Relaxed structures: Si3C

One point defect at a time was put into Si3C: C vacancy; Si vacancy (next to 2 C); Si vacancy (next to 4 Si). The perfect cell has 32 atoms. Its lattice was held, and the atoms relaxed.

A neutral C vacancy in Si3C (P-4m2), 32-atom cell, relaxed in r2SCAN (VASP):
{"group": "I-42m", "cell": {"a": 9.694, "c": 10.0}, "sites": [["C", "2b", 0, 0, 0.5], ["C", "4c", 0, 0.5, 0], ["C", "8i", 0.2414, 0.2414, 0.4972], ["Si", "8i", 0.1214, 0.1214, 0.6043], ["Si", "8i", 0.1279, 0.1279, 0.0768], ["Si", "16j", 0.0037, 0.2448, 0.2415], ["Si", "16j", 0.1225, 0.3722, 0.3962]]}

A neutral C vacancy in Si3C (P-4m2), 32-atom cell, relaxed in PBE (GPAW):
{"group": "I-42m", "cell": {"a": 9.746, "c": 10.064}, "sites": [["C", "2b", 0, 0, 0.5], ["C", "4c", 0, 0.5, 0], ["C", "8i", 0.2416, 0.2416, 0.4972], ["Si", "8i", 0.1216, 0.1216, 0.604], ["Si", "8i", 0.1264, 0.1264, 0.0741], ["Si", "16j", 0.0045, 0.2442, 0.2412], ["Si", "16j", 0.1226, 0.3723, 0.3966]]}

A neutral Si vacancy (next to 2 C) in Si3C (P-4m2), 32-atom cell, relaxed in r2SCAN (VASP) (doubtful: the result may have an error that comes from the set-up or the analysis):
{"group": "Fmm2", "cell": {"a": 13.71, "b": 13.71, "c": 10.0}, "sites": [["C", "8d", 0.12, 0, 0.6295], ["C", "8d", 0.1482, 0, 0.112], ["C", "16e", 0.123, 0.249, 0.1255], ["Si", "4a", 0, 0, 0.7328], ["Si", "8b", 0.25, 0.25, 0.2238], ["Si", "8c", 0, 0.0897, 0.3633], ["Si", "8c", 0, 0.132, 0.8787], ["Si", "8c", 0, 0.235, 0.2301], ["Si", "8d", 0.2443, 0, 0.7242], ["Si", "16e", 0.1194, 0.1235, 0.5249], ["Si", "16e", 0.1272, 0.1213, 0.0286], ["Si", "16e", 0.2482, 0.1258, 0.3754]]}

A neutral Si vacancy (next to 4 Si) in Si3C (P-4m2), 32-atom cell, relaxed in r2SCAN (VASP):
{"group": "I-42m", "cell": {"a": 9.694, "c": 10.0}, "sites": [["C", "16j", 0.0027, 0.2487, 0.2432], ["Si", "2a", 0, 0, 0], ["Si", "4c", 0, 0.5, 0], ["Si", "8i", 0.0953, 0.0953, 0.66], ["Si", "8i", 0.1356, 0.1356, 0.1386], ["Si", "8i", 0.2261, 0.2261, 0.5015], ["Si", "16j", 0.1241, 0.3719, 0.3512]]}
